Relaxed structures from a DFT study of Zn on Ce's site in CeO2 (Fm-3m)

They can include metastable forms and reference structures, such as a clean host or a free molecule. Learned potentials proposed many of the starting structures, and made any amorphous part.

A periodic cell (Ce38O78Zn, charge -2), relaxed in r2SCAN:
117
Lattice="-8.1565 5.4377 8.1565 -8.1565 -8.1565 5.4377 8.1565 5.4377 8.1565" pbc="T T T"
O -1.427 -1.417 1.409
Ce -2.712 -0.005 2.714
O -4.077 -4.078 4.068
O -4.078 -1.365 4.081
O -1.358 -1.355 4.093
O 1.347 1.344 4.114
O -4.08 1.361 4.077
O -1.366 1.354 4.068
Ce -5.465 -5.471 5.435
Ce -2.72 -2.725 5.432
Ce -5.438 0.009 5.438
Ce -0.002 -0.004 5.438
Ce -2.717 2.72 5.434
Ce 2.725 2.713 5.436
O -6.696 3.992 6.686
O -4.077 -4.078 6.804
O -6.81 -4.039 6.791
O -6.793 -1.355 6.796
O -4.078 -1.359 6.796
O -1.366 -1.36 6.798
O -6.815 1.33 6.802
O -4.085 1.364 6.788
O -1.362 1.359 6.797
O 1.355 1.359 6.814
O -4.031 4.09 6.803
O -1.333 4.072 6.795
O 1.375 4.074 6.796
O 4.097 4.072 6.797
O -6.697 -6.698 6.885
Ce -8.138 -5.475 8.124
Ce -5.478 2.764 8.146
Ce -5.434 -2.725 8.156
Ce -8.159 -0.006 8.152
Ce -2.723 0.007 8.162
Ce 0.003 2.711 8.165
Ce -2.704 5.437 8.155
Ce 2.725 5.436 8.153
Zn 7.721 5.35 8.24
O -9.516 -4.08 9.516
O -6.785 -4.09 9.515
O -4.074 -4.08 9.516
O -9.516 -1.377 9.514
O -6.796 -1.369 9.513
O -4.074 -1.353 9.516
O -1.358 -1.367 9.503
O -9.513 1.334 9.501
O -6.803 1.35 9.509
O -4.079 1.361 9.517
O -1.364 1.36 9.514
O 1.371 1.36 9.523
O -6.821 4.081 9.503
O -4.083 4.08 9.509
O -1.357 4.076 9.52
O 1.349 4.08 9.515
O 4.052 4.082 9.51
Ce -8.148 2.744 10.84
Ce -5.479 5.438 10.826
Ce -8.15 -2.731 10.867
Ce -2.692 -2.711 10.895
Ce -10.872 -0.003 10.875
Ce -5.433 0 10.867
Ce 0.011 -0.035 10.911
Ce -2.723 2.717 10.87
Ce 2.717 2.72 10.878
Ce 0.003 5.449 10.88
O -12.197 -1.364 12.238
O -9.496 -1.36 12.226
O -6.795 -1.364 12.23
O -4.085 -1.368 12.238
O -1.387 -1.329 12.205
O -9.517 1.359 12.233
O -6.785 1.354 12.221
O -4.074 1.353 12.227
O -1.357 1.375 12.243
O 1.35 1.393 12.243
O -6.804 4.072 12.229
O -4.077 4.07 12.231
O -1.362 4.09 12.231
O 1.359 4.096 12.233
O -4.083 6.802 12.229
O -1.365 6.797 12.227
O 1.367 6.809 12.233
Ce -8.149 0.004 13.581
Ce -2.691 -0.024 13.584
Ce -5.433 2.718 13.582
Ce -0.001 2.725 13.595
Ce -2.724 5.441 13.585
Ce 0.018 8.192 13.62
O -12.188 -1.373 14.943
O -6.782 -1.358 14.949
O -1.316 -1.421 14.919
O -6.796 1.357 14.926
O -6.793 4.078 14.938
O -4.083 6.789 14.945
O -1.37 6.804 14.948
O -9.489 -1.354 14.952
O -4.06 -1.359 14.953
O -1.363 1.335 14.954
O -9.516 1.357 14.951
O -4.076 1.361 14.951
O -4.078 4.075 14.95
O -1.365 4.073 14.952
O -1.316 9.549 15.007
Ce -10.876 -0.003 16.315
Ce -5.432 0.006 16.307
Ce -8.155 2.721 16.303
Ce -2.721 2.707 16.314
Ce -5.438 5.433 16.312
Ce -2.711 8.157 16.314
O -6.807 1.371 17.62
O -6.806 4.077 17.64
O -9.518 1.363 17.69
O -4.077 1.352 17.669
O -4.075 4.086 17.666
O -4.077 6.797 17.672
Ce -5.466 2.725 19.061
O -6.724 4.146 20.324

A periodic cell (Ce19O40Zn, charge -2), relaxed in r2SCAN:
60
Lattice="-2.7188 5.4377 8.1565 8.1565 5.4377 2.7188 -8.1565 5.4377 -2.7188" pbc="T T T"
O -6.794 6.792 -1.367
Zn 0.035 0.029 0.018
Ce -2.689 2.679 0
Ce -5.456 5.436 -0.036
Ce 0 5.438 0.001
Ce -2.689 8.197 -0.002
O -1.357 6.798 1.35
O -4.077 4.07 1.354
O -1.358 4.082 1.351
O 1.349 4.074 1.36
O 4.063 4.084 1.375
O -6.792 6.791 1.358
O -4.077 6.804 1.358
O 1.352 6.793 1.358
O 4.07 6.798 1.372
O -4.083 9.522 1.364
O -1.363 9.512 1.371
O 1.377 9.505 1.373
Ce -0.004 2.681 2.692
Ce -2.726 5.439 2.708
Ce 2.707 5.437 2.726
Ce -5.437 8.157 2.72
Ce 0.001 8.194 2.689
Ce -2.68 10.874 2.699
O -1.373 4.08 4.068
O 1.355 4.071 4.08
O -4.082 6.793 4.079
O -1.374 6.795 4.063
O 1.356 6.805 4.079
O 4.074 6.788 4.081
O 6.786 6.812 4.1
O -9.516 9.521 4.074
O -6.795 9.523 4.076
O -4.073 9.511 4.079
O -1.345 9.517 4.09
O 1.363 9.525 4.085
O -4.072 12.243 4.079
O -1.345 12.232 4.095
Ce 2.72 8.157 5.438
Ce -5.424 10.877 5.431
Ce -0.038 5.439 5.457
Ce -2.714 8.119 5.467
Ce 0.007 10.877 5.451
Ce -2.72 13.635 5.469
O -4.079 6.794 6.8
O -1.341 6.816 6.776
O 1.367 6.79 6.796
O -6.782 9.52 6.783
O -4.069 9.511 6.798
O -1.36 9.523 6.808
O 1.36 9.509 6.803
O 4.076 9.527 6.79
O -6.787 12.235 6.785
O -4.069 12.226 6.8
O -1.361 12.24 6.808
O 1.358 12.243 6.799
Ce -0.026 8.123 8.158
Ce 2.742 10.875 8.198
Ce -0.029 13.632 8.158
O 4.052 9.494 9.496

A periodic cell (Ce38O78Zn, charge -2), relaxed in r2SCAN:
117
Lattice="-8.1565 5.4377 8.1565 -8.1565 -8.1565 5.4377 8.1565 5.4377 8.1565" pbc="T T T"
O -1.365 -1.366 1.362
Ce -2.679 -0.003 2.679
O -4.082 -4.083 4.074
O -4.078 -1.366 4.078
O -1.355 -1.36 4.081
O -4.075 1.362 4.073
O -1.355 1.35 4.091
O 1.357 1.353 4.08
Ce -5.474 -5.474 5.438
Ce -2.724 -2.722 5.429
Ce -5.433 0.008 5.435
Ce -0.001 -0.003 5.436
Ce -2.724 2.714 5.436
Ce 2.723 2.717 5.435
Zn -8.116 -8.121 5.452
O -6.804 -6.805 6.79
O -6.799 -4.08 6.799
O -4.079 -4.078 6.804
O -6.795 -1.36 6.798
O -4.077 -1.359 6.797
O -1.362 -1.36 6.799
O -6.8 1.359 6.796
O -4.08 1.36 6.791
O -1.359 1.358 6.807
O 1.359 1.358 6.804
O -6.8 4.084 6.797
O -4.076 4.082 6.8
O -1.361 4.075 6.8
O 1.353 4.074 6.799
O 4.065 4.084 6.802
Ce -8.159 -5.48 8.121
Ce -5.432 -2.727 8.16
Ce -8.156 0 8.153
Ce -2.725 0.003 8.165
Ce -0.001 2.712 8.167
Ce -5.479 2.758 8.155
Ce -2.723 5.438 8.158
Ce 2.723 5.437 8.155
O -9.522 -4.085 9.517
O -6.791 -4.084 9.518
O -4.074 -4.083 9.519
O -9.516 -1.369 9.516
O -6.796 -1.369 9.515
O -4.077 -1.353 9.517
O -1.355 -1.358 9.515
O -6.802 1.348 9.508
O -9.511 1.351 9.507
O -4.082 1.364 9.519
O -1.367 1.361 9.523
O 1.366 1.361 9.521
O -6.781 4.06 9.53
O -4.072 4.083 9.511
O -1.355 4.08 9.519
O 1.356 4.08 9.52
O 4.073 4.082 9.511
Ce -8.158 2.755 10.83
Ce -5.476 5.434 10.837
Ce -8.156 -2.73 10.868
Ce -2.677 -2.719 10.916
Ce -10.88 0.003 10.872
Ce -5.432 0.001 10.873
Ce 0.001 -0.037 10.918
Ce -2.724 2.716 10.878
Ce 2.724 2.717 10.877
Ce -0.001 5.449 10.883
O -12.225 -1.364 12.24
O -9.511 -1.362 12.231
O -6.799 -1.362 12.232
O -4.079 -1.363 12.238
O -1.355 -1.361 12.24
O -9.523 1.357 12.229
O -6.79 1.358 12.228
O -4.075 1.355 12.232
O -1.355 1.364 12.242
O 1.355 1.372 12.244
O -6.802 4.078 12.241
O -4.08 4.071 12.232
O -1.36 4.085 12.236
O 1.36 4.089 12.235
O -4.083 6.799 12.231
O -1.366 6.803 12.233
O 1.365 6.802 12.233
Ce -8.157 0.007 13.583
Ce -2.679 -0.041 13.597
Ce -5.432 2.715 13.586
Ce 0.001 2.718 13.597
Ce -2.724 5.444 13.591
Ce -0.002 8.201 13.632
O -4.087 -1.365 14.95
O -9.515 1.361 14.942
O -6.797 1.36 14.945
O -4.076 6.798 14.946
O -1.387 9.488 14.923
O -12.235 -1.362 14.95
O -9.515 -1.356 14.952
O -6.801 -1.357 14.951
O -1.375 -1.344 14.975
O -4.075 1.357 14.959
O -1.354 1.365 14.954
O -6.794 4.079 14.951
O -4.079 4.078 14.954
O -1.361 4.076 14.953
O -1.354 6.785 14.954
Ce -10.88 0.002 16.314
Ce -5.434 0.003 16.316
Ce -8.155 2.722 16.315
Ce -2.724 2.71 16.315
Ce -5.432 5.441 16.321
Ce -2.678 8.196 16.309
O -9.511 1.369 17.657
O -6.799 1.367 17.666
O -4.082 1.356 17.677
O -6.802 4.078 17.666
O -4.079 4.084 17.673
O -4.076 6.8 17.676
Ce -5.477 2.721 19.069
O -6.776 4.101 20.373

A periodic cell (Ce19O40Zn, charge +3, atomic moments summing to 0.9 μB), relaxed in r2SCAN:
60
Lattice="-2.7188 5.4377 8.1565 8.1565 5.4377 2.7188 -8.1565 5.4377 -2.7188" pbc="T T T"
O -4.176 4.149 -1.352
O -4.039 6.841 -1.344
O -6.64 7.011 -1.143
Ce -2.858 2.931 0.035
Ce -5.507 5.527 0.021
Ce -0.02 5.489 -0.004
Ce -2.756 8.148 0.02
O -1.091 1.551 0.844
O 1.313 4.196 1.346
O 1.427 6.856 1.343
O -1.366 9.55 1.325
O 1.281 9.556 1.325
O 4.03 4.107 1.366
O -4.147 4.16 1.381
O -1.438 4.153 1.402
O -6.853 6.838 1.447
O -1.352 6.837 1.423
O -4.098 6.853 1.44
O -4.083 9.565 1.355
Ce 0.056 2.801 2.719
Ce 2.749 5.497 2.717
Ce -5.463 8.177 2.747
Ce -2.779 10.887 2.687
Ce -2.73 5.481 2.775
Ce 0.003 8.162 2.752
O -1.446 12.288 3.864
O -4.102 9.593 4.04
O -1.405 9.57 4.026
O -1.356 4.114 4.104
O 1.371 4.114 4.076
O 1.392 6.802 4.075
O 4.154 6.877 4.097
O -6.817 9.511 4.073
O 1.308 9.529 4.069
O -9.556 9.567 4.097
O -4.209 12.265 4.087
O -1.344 6.854 4.234
O -4.106 6.841 4.289
Ce -2.74 8.343 5.346
Ce 0.012 5.398 5.404
Ce 2.661 8.196 5.441
Ce -5.512 10.927 5.443
Ce -0.03 10.914 5.422
Ce -2.755 13.583 5.379
O -1.361 9.572 6.748
O -1.384 12.286 6.72
O 1.094 6.805 6.805
O -4.147 9.451 6.778
O 1.349 9.524 6.811
O 4.059 9.535 6.789
O -4.087 12.215 6.813
O 1.33 12.22 6.823
O -2.097 7.067 7.234
O -3.315 6.456 7.729
Ce 2.639 10.816 8.108
Ce 0.013 13.595 8.142
Zn -2.749 15.37 8.14
Ce -0.059 8.211 8.251
O 4.061 9.508 9.506
O 1.549 12.286 9.516

A periodic cell (Ce19O40Zn, charge +4, net moment 2 μB), relaxed in HSE06:
60
Lattice="-2.7188 5.4377 8.1565 8.1565 5.4377 2.7188 -8.1565 5.4377 -2.7188" pbc="T T T"
O -4.099 4.147 -1.328
O -6.963 6.795 -1.271
O -4.193 6.822 -1.3
Ce -2.876 2.951 0.01
Ce -5.505 5.491 0.053
Ce -2.8 8.055 0.105
O -1.259 1.164 0.158
Zn 0.154 10.698 0.756
O -1.375 6.726 1.339
O 1.355 6.748 1.311
O -1.355 3.965 1.391
O -4.126 4.133 1.416
O 1.493 4.077 1.37
O -6.803 6.866 1.423
O 1.442 9.396 1.4
O -4.137 9.486 1.364
O -1.409 9.52 1.401
O -4.08 6.808 1.455
Ce 2.793 5.454 2.696
Ce 0.012 8.129 2.684
Ce -2.84 10.732 2.731
Ce 0.121 2.86 2.787
Ce -2.699 5.44 2.791
Ce -5.484 8.168 2.775
O -1.391 12.222 3.763
O -1.331 6.814 4.01
O -9.778 9.487 4.019
O -4.098 12.15 4.042
O -1.338 4.102 4.123
O 1.383 4.158 4.087
O 1.42 6.841 4.065
O 4.206 6.819 4.061
O -6.963 9.508 4.1
O -4.14 9.486 4.075
O -1.408 9.495 4.115
O 1.31 9.558 4.072
O -4.075 6.763 4.246
Ce -2.704 13.406 5.212
Ce 0.065 5.569 5.394
Ce -2.619 8.202 5.418
Ce 2.704 8.16 5.433
Ce -0.023 10.862 5.392
Ce -5.49 10.909 5.46
O -1.24 6.919 6.66
O -1.379 12.256 6.654
O 1.404 6.806 6.809
O 1.304 9.515 6.765
O -4.115 9.571 6.801
O -1.401 9.561 6.813
O 1.337 12.202 6.805
O -4.144 12.389 6.756
O 4.037 9.446 6.898
O -4.12 6.738 7.036
O -2.846 15.24 7.028
Ce 2.574 10.853 7.999
Ce -0.068 8.107 8.127
Ce -2.723 10.882 8.124
Ce 0.022 13.542 8.222
O 1.66 9.561 9.534
O 1.346 12.299 9.482

A periodic cell (Ce19O40Zn, charge +3, net moment 1 μB), relaxed in HSE06:
60
Lattice="-2.7188 5.4377 8.1565 8.1565 5.4377 2.7188 -8.1565 5.4377 -2.7188" pbc="T T T"
O -4.1 4.111 -1.336
O -4.166 6.799 -1.313
O -6.905 6.819 -1.239
Ce -2.819 2.865 -0.013
Ce -5.493 5.468 0.044
O -1.268 1.235 0.083
Ce -2.798 8.057 0.106
Zn 0.099 10.813 0.695
O -1.39 6.731 1.348
O 1.329 6.786 1.318
O -1.334 3.98 1.403
O -4.107 4.102 1.419
O 1.497 4.102 1.378
O -6.809 6.846 1.448
O -4.086 6.793 1.423
O 4.012 6.837 1.353
O -4.14 9.472 1.375
O -1.413 9.512 1.412
O 1.397 9.458 1.373
Ce 2.782 5.461 2.72
Ce -0.009 8.155 2.691
Ce -2.836 10.715 2.736
Ce 0.125 2.85 2.781
Ce -2.704 5.421 2.778
Ce -5.486 8.147 2.781
O -1.392 12.22 3.742
O -1.344 6.802 4.026
O -9.783 9.474 4.021
O -1.333 4.088 4.128
O 1.382 4.148 4.089
O 1.406 6.838 4.068
O 4.179 6.798 4.09
O -6.976 9.518 4.1
O -4.156 9.47 4.088
O -1.408 9.494 4.135
O 1.321 9.546 4.069
O -4.085 12.137 4.059
O -4.086 6.753 4.169
Ce -2.698 13.402 5.207
Ce 0.066 5.571 5.395
Ce 2.717 8.161 5.435
Ce -0.014 10.846 5.413
Ce -2.652 8.159 5.474
Ce -5.489 10.901 5.463
O -1.207 6.903 6.683
O -1.373 12.244 6.651
O -4.128 6.781 6.827
O 1.424 6.814 6.809
O -1.399 9.543 6.835
O 1.309 9.526 6.768
O -4.105 9.615 6.814
O 1.345 12.217 6.845
O -4.133 12.41 6.766
O 4.047 9.437 6.912
O -2.856 15.238 7.011
Ce -0.04 8.119 8.135
Ce -2.723 10.886 8.138
Ce 2.611 10.892 8.06
Ce 0.007 13.563 8.237
O 1.651 9.545 9.537

A periodic cell (Ce19O40Zn, charge +2), relaxed in HSE06:
60
Lattice="-2.7188 5.4377 8.1565 8.1565 5.4377 2.7188 -8.1565 5.4377 -2.7188" pbc="T T T"
O -4.108 4.12 -1.34
O -6.927 6.79 -1.269
O -4.181 6.813 -1.31
Ce -2.83 2.861 -0.024
Ce -5.507 5.467 0.028
O -1.302 1.189 0.077
Ce -2.789 8.072 0.12
Zn 0.111 10.73 0.521
O 1.311 6.777 1.323
O -1.337 3.961 1.375
O -4.109 4.107 1.413
O 1.496 4.09 1.383
O -1.394 6.723 1.362
O -6.798 6.841 1.43
O -4.087 6.806 1.426
O 3.991 6.843 1.362
O 1.385 9.447 1.403
O -4.156 9.497 1.384
O -1.44 9.501 1.437
Ce 2.767 5.471 2.729
Ce -0.012 8.155 2.703
Ce 0.117 2.824 2.764
Ce -2.718 5.423 2.773
Ce -5.485 8.168 2.779
Ce -2.825 10.744 2.761
O -1.371 12.228 3.775
O -1.36 6.805 4.038
O -9.521 9.474 4.007
O -1.36 4.1 4.068
O 1.353 4.132 4.084
O 1.408 6.835 4.07
O 4.176 6.813 4.108
O -6.886 9.518 4.094
O -4.123 9.491 4.09
O -1.395 9.498 4.147
O 1.321 9.543 4.084
O -4.074 12.175 4.089
O -4.105 6.773 4.167
Ce -2.667 13.49 5.301
Ce 0.012 5.529 5.418
Ce -0.016 10.844 5.412
Ce -2.656 8.162 5.474
Ce 2.72 8.158 5.454
Ce -5.476 10.918 5.461
O -1.226 6.916 6.691
O -1.389 12.199 6.677
O -4.161 6.817 6.824
O 1.412 6.811 6.816
O -1.407 9.534 6.839
O 1.3 9.526 6.78
O -4.114 9.615 6.805
O 1.327 12.223 6.828
O -4.15 12.401 6.795
O 4.028 9.467 6.913
O -2.764 15.134 6.943
Ce -0.045 8.112 8.139
Ce -2.737 10.883 8.138
Ce 2.601 10.909 8.066
Ce -0.036 13.583 8.207
O 1.672 9.556 9.547

A periodic cell (Ce19O40Zn, charge +1, net moment 1 μB), relaxed in HSE06:
60
Lattice="-2.7188 5.4377 8.1565 8.1565 5.4377 2.7188 -8.1565 5.4377 -2.7188" pbc="T T T"
O -4.26 6.825 -1.344
Ce -2.65 2.696 -0.008
Ce 0.006 5.457 0.022
Ce -5.359 5.315 0.072
Ce -2.722 8.168 0.052
Zn -0.035 10.123 0.056
O -6.799 6.776 1.069
O 1.4 3.95 1.382
O -4.066 4.063 1.386
O -1.347 4.144 1.351
O 4.143 4.133 1.386
O 1.363 6.749 1.386
O -4.059 6.769 1.374
O -4.097 9.502 1.363
O -1.389 9.475 1.403
O 1.411 9.486 1.447
O -1.345 6.814 1.463
Ce 2.737 5.466 2.734
Ce -5.428 8.168 2.686
Ce -2.678 10.917 2.693
Ce -0.119 2.775 2.76
Ce -2.708 5.469 2.751
Ce 0.011 8.15 2.782
O -4.062 6.846 4.024
O -1.348 4.101 4.067
O 1.332 4.078 4.126
O 1.391 6.77 4.086
O 4.091 6.781 4.065
O -9.446 9.478 4.064
O -4.084 9.545 4.077
O -6.764 9.555 4.097
O -1.358 9.566 4.067
O -4.099 12.266 4.101
O 6.762 6.929 4.22
O 1.373 9.487 4.16
O -1.363 12.269 4.165
O -1.335 6.828 4.282
Ce 0.06 5.366 5.431
Ce -2.816 8.271 5.384
Ce -0.014 10.897 5.427
Ce 2.747 8.15 5.465
Ce -5.461 10.912 5.452
Ce -2.738 13.619 5.484
O -4.153 6.986 6.662
O 1.352 12.29 6.677
O 1.32 6.85 6.795
O -6.741 9.524 6.813
O -1.304 9.515 6.781
O -4.038 9.616 6.788
O 1.42 9.584 6.847
O 4.116 9.555 6.822
O -1.389 12.223 6.85
O -4.155 12.272 6.852
O -1.375 6.815 7.116
Ce 0.17 8.359 8.162
Ce 2.813 10.948 8.193
Ce 0.014 13.597 8.158
O -1.748 6.501 8.325
O 4.097 9.517 9.523
O 1.343 12.245 9.491

A periodic cell (Ce19O40Zn), relaxed in HSE06:
60
Lattice="-2.7188 5.4377 8.1565 8.1565 5.4377 2.7188 -8.1565 5.4377 -2.7188" pbc="T T T"
O -4.017 4.066 -1.338
O -4.234 6.805 -1.33
Ce -2.658 2.681 0.004
Ce 0.005 5.455 0.026
Ce -2.711 8.194 0.038
Ce -5.355 5.318 0.059
Zn 0.007 10.306 0.052
O -6.796 6.779 1.051
O 1.387 3.945 1.4
O -4.065 4.06 1.382
O 4.122 4.105 1.379
O -1.352 4.158 1.366
O 1.345 6.739 1.397
O -4.063 6.778 1.386
O -1.356 6.837 1.426
O -4.085 9.504 1.372
O -1.357 9.521 1.39
O 1.421 9.473 1.456
Ce 2.723 5.444 2.737
Ce -5.42 8.17 2.699
Ce -2.673 10.909 2.711
Ce -0.121 2.785 2.768
Ce -2.713 5.486 2.755
Ce 0.001 8.164 2.769
O -4.069 6.828 4.049
O -1.361 4.105 4.081
O 1.339 4.075 4.138
O 1.373 6.782 4.101
O 4.074 6.773 4.066
O -9.449 9.478 4.075
O -6.766 9.537 4.112
O -4.084 9.531 4.09
O -1.354 9.556 4.087
O -4.065 12.254 4.097
O -1.347 6.824 4.198
O 1.378 9.499 4.157
O -1.349 12.268 4.189
O 6.731 6.936 4.251
Ce -2.791 8.218 5.443
Ce -0.013 10.888 5.434
Ce 0.039 5.393 5.471
Ce 2.745 8.143 5.467
Ce -5.442 10.895 5.454
Ce -2.733 13.629 5.498
O -4.189 6.958 6.69
O 1.355 12.267 6.682
O 1.385 6.819 6.814
O 4.095 9.544 6.826
O -4.039 9.598 6.809
O -1.325 9.557 6.803
O 1.391 9.55 6.833
O -4.144 12.273 6.837
O -1.346 6.842 6.86
O -1.387 12.238 6.865
Ce 0.096 8.262 8.13
O -1.645 6.587 8.244
Ce 2.781 10.915 8.201
Ce -0.001 13.6 8.166
O 4.108 9.539 9.54
O 1.315 12.225 9.494

A periodic cell (Ce19O40Zn, charge -2), relaxed in HSE06:
60
Lattice="-2.7188 5.4377 8.1565 8.1565 5.4377 2.7188 -8.1565 5.4377 -2.7188" pbc="T T T"
O -6.706 6.888 -1.262
Ce -2.73 2.724 -0.007
Ce -5.481 5.438 -0.033
Ce -2.729 8.152 -0.007
O -1.38 4.078 1.339
O -1.38 6.799 1.339
O -4.092 4.072 1.355
O 1.33 4.099 1.356
O 4.055 4.079 1.372
O -6.814 6.789 1.398
O -4.092 6.805 1.356
O 1.33 6.776 1.356
O 4.055 6.798 1.372
O -4.097 9.519 1.365
O -1.391 9.507 1.371
O 1.451 9.424 1.458
Ce 0.01 2.689 2.692
Ce -2.727 5.438 2.711
Ce 2.699 5.438 2.718
Zn 7.482 5.439 2.719
Ce -5.447 8.159 2.724
Ce 0.011 8.187 2.691
Ce -2.719 10.876 2.73
O -1.384 4.09 4.037
O -1.384 6.787 4.037
O -9.419 9.426 3.977
O 1.351 4.07 4.074
O -4.093 6.793 4.076
O 1.352 6.806 4.074
O 4.059 6.795 4.084
O 6.766 6.808 4.09
O -6.76 9.526 4.083
O -4.062 9.514 4.075
O -1.355 9.518 4.085
O 1.342 9.525 4.118
O -4.063 12.238 4.074
O -1.355 12.234 4.085
Ce 2.71 8.155 5.442
Ce -5.421 10.876 5.433
Ce -0.037 5.438 5.463
Ce -2.694 8.118 5.462
Ce -0.008 10.876 5.452
Ce -2.693 13.633 5.462
O -1.263 6.887 6.696
O -4.113 6.806 6.788
O 1.396 6.788 6.802
O -6.766 9.529 6.785
O -4.069 9.511 6.792
O -1.373 9.534 6.809
O 1.351 9.514 6.811
O 4.063 9.521 6.796
O -6.766 12.223 6.785
O -4.07 12.241 6.792
O -1.373 12.217 6.809
O 1.351 12.237 6.811
Ce -0.038 8.114 8.161
Ce -2.725 10.876 8.153
Ce 2.704 10.876 8.157
Ce -0.038 13.637 8.16
O 4.044 9.508 9.506

A periodic cell (Ce19O40Zn, charge -1, net moment 1 μB), relaxed in HSE06:
60
Lattice="-2.7188 5.4377 8.1565 8.1565 5.4377 2.7188 -8.1565 5.4377 -2.7188" pbc="T T T"
O -6.693 6.909 -1.241
Ce -2.762 2.768 -0.003
Ce -5.484 5.438 -0.028
Ce -2.761 8.109 -0.004
O -1.384 4.068 1.343
O 1.332 4.106 1.348
O -1.383 6.809 1.342
O 1.332 6.77 1.348
O -1.378 9.543 1.33
O -4.093 4.074 1.368
O 4.06 4.074 1.367
O -6.817 6.79 1.403
O -4.093 6.802 1.367
O 4.061 6.803 1.367
O -4.09 9.514 1.367
O 1.464 9.404 1.478
Ce 0.052 2.708 2.697
Ce -2.718 5.439 2.721
Ce 2.701 5.438 2.713
Zn 7.249 5.438 2.719
Ce -5.446 8.161 2.729
Ce 0.052 8.168 2.696
Ce -2.753 10.876 2.758
O -1.375 4.09 4.031
O -1.374 6.787 4.031
O 6.777 6.773 4.048
O -9.401 9.409 3.958
O 1.358 4.069 4.069
O -4.095 6.801 4.102
O 1.358 6.807 4.068
O 4.066 6.799 4.086
O -6.752 9.524 4.084
O -4.056 9.519 4.074
O -1.359 9.509 4.061
O 1.338 9.524 4.123
O -4.055 12.234 4.074
O -1.358 12.244 4.062
Ce -2.654 8.131 5.448
Ce 2.71 8.153 5.448
Ce -5.423 10.876 5.434
Ce -0.007 10.876 5.445
Ce -2.654 13.622 5.449
Ce -0.033 5.438 5.463
O -1.244 6.906 6.675
O -4.099 6.768 6.825
O 1.405 6.79 6.804
O -6.765 9.531 6.793
O -4.075 9.497 6.789
O -1.376 9.54 6.794
O 1.348 9.517 6.809
O 4.061 9.514 6.821
O -6.765 12.221 6.793
O -1.377 12.213 6.794
O 1.348 12.234 6.809
O -4.075 12.256 6.789
Ce -2.727 10.876 8.147
Ce 2.669 10.876 8.121
Ce -0.042 8.114 8.157
Ce -0.042 13.638 8.157
O 4.056 9.547 9.544

A periodic cell (Ce19O40Zn, charge +4), relaxed in HSE06:
60
Lattice="-2.7188 5.4377 8.1565 8.1565 5.4377 2.7188 -8.1565 5.4377 -2.7188" pbc="T T T"
O -4.109 4.134 -1.282
O -4.21 6.821 -1.277
O -7.003 6.853 -1.254
Ce -2.854 2.896 0.012
Ce -5.512 5.479 0.074
Ce -2.83 8.053 0.12
Zn 0.023 10.848 0.897
O 1.367 6.795 1.333
O -1.358 3.93 1.374
O -4.121 4.101 1.428
O 1.486 4.127 1.404
O -1.374 6.759 1.36
O -6.8 6.873 1.442
O -4.145 9.467 1.382
O 1.384 9.463 1.414
O -1.435 9.631 1.442
O -4.078 6.786 1.457
Ce 2.796 5.462 2.719
Ce 0.008 8.156 2.716
Ce 0.123 2.887 2.824
Ce -2.719 5.446 2.802
Ce -5.499 8.171 2.799
Ce -2.864 10.735 2.789
O -1.387 12.222 3.815
O -1.362 6.806 4.027
O -9.817 9.622 4.024
O -1.351 4.097 4.107
O 1.382 4.184 4.118
O 4.254 6.801 4.063
O 1.424 6.867 4.08
O -6.998 9.523 4.136
O -4.173 9.511 4.108
O 1.298 9.572 4.086
O -4.09 12.186 4.069
O -4.153 6.816 4.222
O -1.429 9.479 4.158
Ce -2.695 13.438 5.237
Ce 0.043 5.575 5.423
Ce -0.058 10.887 5.4
Ce -2.641 8.188 5.479
Ce 2.702 8.167 5.464
Ce -5.499 10.907 5.481
O -3.487 5.648 6.51
O -1.118 7.025 6.634
O -1.419 12.305 6.676
O 1.446 6.804 6.842
O -4.137 9.497 6.812
O 1.272 9.518 6.766
O 1.267 12.223 6.807
O -4.166 12.374 6.79
O 4.029 9.469 6.912
O -1.436 9.614 6.853
O -2.956 15.298 7.133
O -3.687 6.595 7.512
Ce 2.5 10.876 7.986
Ce -2.732 10.897 8.144
Ce -0.055 8.142 8.162
Ce -0.038 13.609 8.232
O 1.603 9.547 9.54
O 1.411 12.311 9.484

A periodic cell (Ce19O40Zn, charge +4, net moment 2 μB), relaxed in DD-RSH-CAM:
60
Lattice="-2.7188 5.4377 8.1565 8.1565 5.4377 2.7188 -8.1565 5.4377 -2.7188" pbc="T T T"
O -4.095 4.147 -1.327
O -6.967 6.794 -1.266
O -4.2 6.823 -1.306
Ce -2.877 2.962 0.017
O -1.264 1.167 0.122
Ce -5.516 5.488 0.051
Ce -2.814 8.046 0.112
Zn 0.146 10.698 0.739
O -1.384 6.721 1.346
O 1.343 6.753 1.32
O -1.353 3.959 1.392
O -4.124 4.133 1.413
O 1.499 4.078 1.368
O -4.088 6.812 1.444
O -6.805 6.851 1.427
O 1.444 9.405 1.404
O -4.145 9.486 1.369
O -1.408 9.517 1.413
Ce 2.802 5.449 2.691
Ce 0.013 8.124 2.677
Ce -2.856 10.724 2.739
Ce 0.13 2.867 2.792
Ce -2.693 5.448 2.8
Ce -5.488 8.168 2.776
O -1.392 12.225 3.777
O -1.325 6.815 4.014
O -9.763 9.482 4.02
O -4.096 12.163 4.046
O -1.341 4.107 4.123
O 1.382 4.138 4.082
O 1.425 6.821 4.072
O 4.213 6.819 4.064
O -6.964 9.506 4.097
O -4.144 9.503 4.071
O -1.414 9.496 4.124
O 1.307 9.54 4.074
O -4.068 6.774 4.232
Ce -2.694 13.403 5.203
Ce 0.076 5.576 5.393
Ce -2.609 8.208 5.416
Ce 2.705 8.158 5.433
Ce -0.023 10.855 5.397
Ce -5.489 10.918 5.465
O -1.229 6.929 6.662
O -1.378 12.255 6.663
O 1.41 6.806 6.806
O 1.301 9.515 6.767
O -4.112 9.568 6.799
O -1.4 9.566 6.815
O 1.342 12.197 6.805
O -4.144 12.383 6.759
O 4.033 9.454 6.9
O -4.13 6.738 7.009
O -2.826 15.23 7.02
Ce 2.564 10.852 7.984
Ce -0.08 8.098 8.124
Ce -2.722 10.885 8.119
Ce 0.022 13.545 8.234
O 1.33 12.306 9.48
O 1.674 9.575 9.551
